Relaxed structures: PdSe2

Films of PdSe2 with (010) faces were cut to different thicknesses. Each has the bulk's composition, and bare surfaces. The in-plane lattice was held at the bulk's, and all atoms relaxed.

The (010) surface of PdSe2 (Pa-3), 6.3 Å film, relaxed in PBE (VASP):
12
Lattice="6.2684 0 0 0 6.2678 0 0 0 17.5603" pbc="T T F"
Se 3.911 2.356 6.362
Se 5.491 5.49 6.362
Pd 3.152 0.012 7.018
Pd 6.25 3.146 7.018
Se 0.745 0.765 7.526
Se 2.389 3.899 7.526
Se 3.879 0.765 10.034
Se 5.523 3.899 10.034
Pd 0.018 0.012 10.542
Pd 3.116 3.146 10.542
Se 0.777 2.356 11.198
Se 2.357 5.49 11.198

The (010) surface of PdSe2 (Pa-3), 9.4 Å film, relaxed in PBE (VASP):
18
Lattice="6.2684 0 0 0 6.2678 0 0 0 20.6899" pbc="T T F"
Se 3.888 2.258 6.411
Se 5.514 5.391 6.411
Pd 6.226 3.039 7.156
Pd 3.177 6.173 7.156
Se 0.702 0.612 7.669
Se 2.433 3.746 7.669
Se 3.849 0.712 9.693
Se 5.553 3.845 9.693
Pd 0 0 10.345
Pd 3.134 3.134 10.345
Se 0.715 2.422 10.997
Se 2.419 5.556 10.997
Se 3.836 2.522 13.021
Se 5.567 5.656 13.021
Pd 3.092 0.095 13.534
Pd 0.042 3.229 13.534
Se 0.754 0.876 14.279
Se 2.38 4.01 14.279

The (010) surface of PdSe2 (Pa-3), 12.5 Å film, relaxed in PBE (VASP):
24
Lattice="6.2684 0 0 0 6.2678 0 0 0 23.8194" pbc="T T F"
Se 3.894 2.306 6.376
Se 5.508 5.44 6.376
Pd 6.223 3.088 7.132
Pd 3.18 6.222 7.132
Se 0.707 0.668 7.629
Se 2.427 3.802 7.629
Se 3.832 0.775 9.653
Se 5.571 3.909 9.653
Pd 6.268 0.07 10.302
Pd 3.135 3.204 10.302
Se 0.707 2.495 11.008
Se 2.427 5.629 11.008
Se 3.841 2.495 12.812
Se 5.561 5.629 12.812
Pd 3.133 0.07 13.517
Pd 0.001 3.204 13.517
Se 0.697 0.775 14.166
Se 2.437 3.909 14.166
Se 3.842 0.668 16.19
Se 5.561 3.802 16.19
Pd 3.088 3.088 16.688
Pd 0.046 6.222 16.688
Se 0.76 2.306 17.443
Se 2.374 5.44 17.443
